Relaxed structures: W

In pure W, a fraction x of the W atoms was replaced by Ti. Every composition used one cell of 4 atoms, and the atoms and the lattice relaxed.

TiW3 (Fm-3m), relaxed in PBEsol (VASP):
{"group": "Fm-3m", "cell": {"a": 6.286}, "sites": [["Ti", "4a", 0, 0, 0], ["W", "4b", 0, 0, 0.5], ["W", "8c", 0.25, 0.25, 0.25]]}

Ti3W (Fm-3m), unstable to distortion according to a learned potential, relaxed in PBEsol (VASP):
{"group": "Fm-3m", "cell": {"a": 6.335}, "sites": [["Ti", "4b", 0, 0, 0.5], ["Ti", "8c", 0.25, 0.25, 0.25], ["W", "4a", 0, 0, 0]]}
